Relaxed structures: Zr10Al3Sb3

In Zr10Al3Sb3, every Sb atom was replaced by P, As or Sn. Each began in the structure of Zr10Al3Sb3, and the atoms and the lattice relaxed within its symmetry.

Zr10Al3As3 (P-62m), held on the lattice of Zr10Al3Sb3, relaxed in PBE (VASP):
{"group": "P-62m", "cell": {"a": 8.387, "c": 5.72}, "sites": [["Al", "3g", 0, 0.613, 0.5], ["As", "3f", 0, 0.3881, 0], ["Zr", "3f", 0, 0.7461, 0], ["Zr", "3g", 0, 0.2559, 0.5], ["Zr", "4h", "1/3", "2/3", 0.2519]]}
